Relaxed structures: HgZnSe2

The outermost plane of Se on both faces of a (100) film of HgZnSe2 was replaced by S or Te. The film has 24 atoms in its cell. They relaxed, at the in-plane lattice that an earlier step gave it.

A (100) film of HgZnSe2, about 11 Å thick ({10-10} on the underlying hexagonal axes), relaxed in PBEsol:
24
Lattice="8.3106 0 0 0 6.8095 0 0 0 21.5373" pbc="T T F"
Se 2.971 6.138 6.313
Se 7.426 5.86 6.438
Hg 3.138 3.761 7.164
Zn 7.306 3.688 7.287
Hg 5.211 6.602 7.584
Se 0.958 2.365 7.682
Zn 1.036 6.66 7.694
Se 5.306 2.533 7.948
Se 1.137 5.982 10.049
Hg 1.062 3.312 10.206
Se 5.082 5.78 10.173
Zn 5.187 3.329 10.282
Zn 3.124 6.734 11.256
Hg 7.248 6.716 11.332
Se 3.229 2.375 11.364
Se 7.174 2.577 11.488
Se 3.004 5.938 13.589
Zn 7.275 3.255 13.843
Se 7.353 5.77 13.855
Hg 3.099 3.197 13.954
Zn 1.004 0.284 14.25
Hg 5.173 0.357 14.374
Se 0.885 2.456 15.1
Se 5.34 2.733 15.224

A (100) film of HgZnSe2, about 11 Å thick ({10-10} on the underlying hexagonal axes), with S for the outermost Se, relaxed in PBEsol:
24
Lattice="8.3106 0 0 0 6.8095 0 0 0 21.9123" pbc="T T F"
S 2.981 6.125 6.724
S 7.425 5.862 6.864
Hg 3.103 3.801 7.399
Zn 7.311 3.746 7.514
Se 0.944 2.369 7.829
Hg 5.216 6.612 7.791
Zn 1.043 6.645 7.895
Se 5.301 2.553 8.087
Se 1.142 5.96 10.263
Hg 1.057 3.282 10.376
Zn 5.185 3.3 10.442
Se 5.083 5.755 10.387
Se 3.227 2.351 11.525
Zn 3.126 6.704 11.471
Hg 7.254 6.686 11.536
Se 7.169 2.556 11.65
Se 3.01 5.957 13.825
Zn 7.268 3.241 14.017
Hg 3.095 3.207 14.122
Se 7.366 5.774 14.083
Zn 0.999 0.342 14.399
Hg 5.207 0.396 14.513
S 0.886 2.458 15.048
S 5.33 2.721 15.188

A (100) film of HgZnSe2, about 11 Å thick ({10-10} on the underlying hexagonal axes), with Te for the outermost Se, relaxed in PBEsol:
24
Lattice="8.3106 0 0 0 6.8095 0 0 0 21.9123" pbc="T T F"
Te 2.996 6.157 6.195
Te 7.405 5.847 6.325
Hg 3.162 3.71 7.275
Zn 7.298 3.589 7.423
Hg 5.211 6.603 7.773
Zn 1.037 6.684 7.824
Se 0.977 2.362 7.94
Se 5.301 2.514 8.2
Se 1.14 6.01 10.181
Se 5.083 5.81 10.338
Hg 1.051 3.36 10.441
Zn 5.193 3.365 10.505
Zn 3.118 6.77 11.407
Hg 7.26 6.765 11.471
Se 3.228 2.405 11.574
Se 7.171 2.606 11.732
Se 3.009 5.919 13.712
Se 7.334 5.766 13.972
Hg 3.1 3.198 14.14
Zn 7.274 3.279 14.089
Zn 1.013 0.184 14.489
Hg 5.149 0.305 14.637
Te 0.905 2.442 15.588
Te 5.315 2.752 15.718
